Relaxed structures: InGa3N2As2

In InGa3N2As2, every N atom was replaced by P or Sb. Each began in the structure of InGa3N2As2, and the atoms and the lattice relaxed within its symmetry.

InGa3N2As2 (P3m1), relaxed in r2SCAN (our DFT code):
{"group": "P3m1", "cell": {"a": 3.649, "c": 12.313}, "sites": [["As", "1b", "1/3", "2/3", 0.2196], ["As", "1c", "2/3", "1/3", 0.8978], ["Ga", "1b", "1/3", "2/3", 0.5018], ["Ga", "1c", "2/3", "1/3", 0.3035], ["Ga", "1c", "2/3", "1/3", 0.6963], ["In", "1b", "1/3", "2/3", 0.0098], ["N", "1b", "1/3", "2/3", 0.6595], ["N", "1c", "2/3", "1/3", 0.4617]]}

InGa3N2As2 (P3m1), relaxed in LDA (CP2K):
{"group": "P3m1", "cell": {"a": 3.607, "c": 12.283}, "sites": [["As", "1b", "1/3", "2/3", 0.2193], ["As", "1c", "2/3", "1/3", 0.8972], ["Ga", "1b", "1/3", "2/3", 0.5014], ["Ga", "1c", "2/3", "1/3", 0.304], ["Ga", "1c", "2/3", "1/3", 0.6956], ["In", "1b", "1/3", "2/3", 0.0107], ["N", "1b", "1/3", "2/3", 0.6597], ["N", "1c", "2/3", "1/3", 0.4621]]}

InGa3P2As2 (P3m1), relaxed in r2SCAN (our DFT code):
{"group": "P3m1", "cell": {"a": 3.989, "c": 13.249}, "sites": [["As", "1b", "1/3", "2/3", 0.2011], ["As", "1c", "2/3", "1/3", 0.9207], ["Ga", "1b", "1/3", "2/3", 0.5007], ["Ga", "1c", "2/3", "1/3", 0.2646], ["Ga", "1c", "2/3", "1/3", 0.7363], ["In", "1b", "1/3", "2/3", 0.0027], ["P", "1b", "1/3", "2/3", 0.6802], ["P", "1c", "2/3", "1/3", 0.4438]]}

InGa3P2As2 (P3m1), relaxed in PBEsol (our DFT code):
{"group": "P3m1", "cell": {"a": 3.979, "c": 13.208}, "sites": [["As", "1b", "1/3", "2/3", 0.2012], ["As", "1c", "2/3", "1/3", 0.9206], ["Ga", "1b", "1/3", "2/3", 0.5005], ["Ga", "1c", "2/3", "1/3", 0.2647], ["Ga", "1c", "2/3", "1/3", 0.7358], ["In", "1b", "1/3", "2/3", 0.003], ["P", "1b", "1/3", "2/3", 0.6802], ["P", "1c", "2/3", "1/3", 0.4441]]}

InGa3P2As2 (P3m1), relaxed in LDA (CP2K):
{"group": "P3m1", "cell": {"a": 3.952, "c": 13.129}, "sites": [["As", "1b", "1/3", "2/3", 0.2012], ["As", "1c", "2/3", "1/3", 0.9206], ["Ga", "1b", "1/3", "2/3", 0.5005], ["Ga", "1c", "2/3", "1/3", 0.2648], ["Ga", "1c", "2/3", "1/3", 0.7356], ["In", "1b", "1/3", "2/3", 0.0031], ["P", "1b", "1/3", "2/3", 0.6801], ["P", "1c", "2/3", "1/3", 0.4441]]}

InGa3Sb2As2 (P3m1), relaxed in r2SCAN (our DFT code):
{"group": "P3m1", "cell": {"a": 4.241, "c": 13.993}, "sites": [["As", "1b", "1/3", "2/3", 0.1901], ["As", "1c", "2/3", "1/3", 0.9333], ["Ga", "1b", "1/3", "2/3", 0.5008], ["Ga", "1c", "2/3", "1/3", 0.2433], ["Ga", "1c", "2/3", "1/3", 0.7575], ["In", "1b", "1/3", "2/3", 0.0002], ["Sb", "1b", "1/3", "2/3", 0.6905], ["Sb", "1c", "2/3", "1/3", 0.4342]]}

InGa3Sb2As2 (P3m1), relaxed in PBEsol (our DFT code):
{"group": "P3m1", "cell": {"a": 4.228, "c": 13.939}, "sites": [["As", "1b", "1/3", "2/3", 0.1905], ["As", "1c", "2/3", "1/3", 0.9336], ["Ga", "1b", "1/3", "2/3", 0.5007], ["Ga", "1c", "2/3", "1/3", 0.2429], ["Ga", "1c", "2/3", "1/3", 0.7576], ["In", "1b", "1/3", "2/3", 0.0006], ["Sb", "1b", "1/3", "2/3", 0.6904], ["Sb", "1c", "2/3", "1/3", 0.4339]]}

InGa3Sb2As2 (P3m1), relaxed in LDA (CP2K):
{"group": "P3m1", "cell": {"a": 4.195, "c": 13.838}, "sites": [["As", "1b", "1/3", "2/3", 0.1906], ["As", "1c", "2/3", "1/3", 0.9333], ["Ga", "1b", "1/3", "2/3", 0.5007], ["Ga", "1c", "2/3", "1/3", 0.2433], ["Ga", "1c", "2/3", "1/3", 0.757], ["In", "1b", "1/3", "2/3", 0.0007], ["Sb", "1b", "1/3", "2/3", 0.6903], ["Sb", "1c", "2/3", "1/3", 0.4341]]}
